Relaxed structures: Fe4Co3Ni

In Fe4Co3Ni, every Fe atom was replaced by Mn, Cu, Ru or W. Each began in the structure of Fe4Co3Ni, and the atoms and the lattice relaxed within its symmetry.

Ru4Co3Ni (P4/mmm), held on the lattice of Fe4Co3Ni, spin-polarized, relaxed in PBE (Quantum ESPRESSO):
{"group": "P4/mmm", "cell": {"a": 2.857, "c": 11.277}, "sites": [["Co", "1c", 0.5, 0.5, 0], ["Co", "2h", 0.5, 0.5, 0.2497], ["Ni", "1d", 0.5, 0.5, 0.5], ["Ru", "2g", 0, 0, 0.1239], ["Ru", "2g", 0, 0, 0.3761]]}
